Monoclinic Mn2Al8Ge from first principles

The starting structure is that of Rh2Al9 (P21/c), with Rh replaced by Mn, and the Al on one of its sites replaced by Ge.

Method
VASP relaxed the atoms and the lattice in PBE, with PBE PAW potentials (Al, Mn_pv, Ge_d), a 520 eV cutoff, Gaussian smearing of 0.1 eV and 4×4×3 k-points along the computed cell's own vectors. The spins are collinear and spin–orbit coupling is left out, so no moment has an orbital part. An atom's moment is the part within a sphere round it, so the atoms' moments needn't add up to the cell's.

Computing times, on virtual CPUs of a shared Intel Xeon server
Method | k-points | Work | Runs | Total CPU time
PBE (VASP) | 4×4×3 | 1 cell of 22 atoms, relaxed | 6 | 2.6 h
A total includes any relaxation, mostly from another method's geometry, and further runs for band edges, spin states, other properties or references, whose cells and meshes can differ.

The PBE formation energy is against the pure elements, each relaxed by the same method, and has no fitted corrections. In a test on known compounds, such values lay typically 0.05 eV per atom from measured enthalpies, and over 0.18 in one case of ten. It doesn't show whether the crystal is stable against other compounds.

Structure
The crystal is monoclinic (P21/c). Its 22-atom cell in fractional coordinates:
a, b, c = 6.033, 6.529, 8.941 Å; α, β, γ = 90°, 92.9°, 90°
Al 0.2889 0.3844 0.453
Al 0.7111 0.8844 0.047
Al 0.0632 0.4405 0.7183
Al 0.9368 0.9405 0.7817
Al 0.9368 0.5595 0.2817
Al 0.0632 0.0595 0.2183
Al 0.1004 0.6885 0.0105
Al 0.8996 0.1885 0.4895
Al 0.8996 0.3115 0.9895
Al 0.1004 0.8115 0.5105
Al 0.4443 0.8264 0.776
Al 0.5557 0.3264 0.724
Al 0.5557 0.1736 0.224
Al 0.4443 0.6736 0.276
Al 0.2889 0.1156 0.953
Al 0.7111 0.6156 0.547
Mn 0.241 0.3866 0.1613
Mn 0.759 0.8866 0.3387
Mn 0.759 0.6134 0.8387
Mn 0.241 0.1134 0.6613
Ge 0.5 0.5 0
Ge 0.5 0 0.5

Spin moments in μB, in the same order of atoms:
PBE: 0.00 0.00 0.00 0.00 0.00 0.00 0.00 0.00 0.00 0.00 0.00 0.00 0.00 0.00 0.00 0.00 0.00 0.00 0.00 0.00 0.00 0.00

Results
Net spin moment of the 22-atom cell: PBE gives 0.00 μB
Formation energy: PBE gives −0.127 eV/atom
Volume: PBE gives 15.99 Å³ per atom

In PBE the state given has no atom with a moment of 0.1 μB or more, and no gap or one of under 0.1 eV. Its spins started with sizes of 4 μB on Mn. The crystal was first relaxed from a start with parallel spins, and two other patterns of signs were then tried at that geometry. Both ended with much the same moments as the first. An order that wasn't tried may lie lower. The relaxation kept the symmetry of the atoms and their starting spins. Any distortions of under 0.02 Å were then averaged out.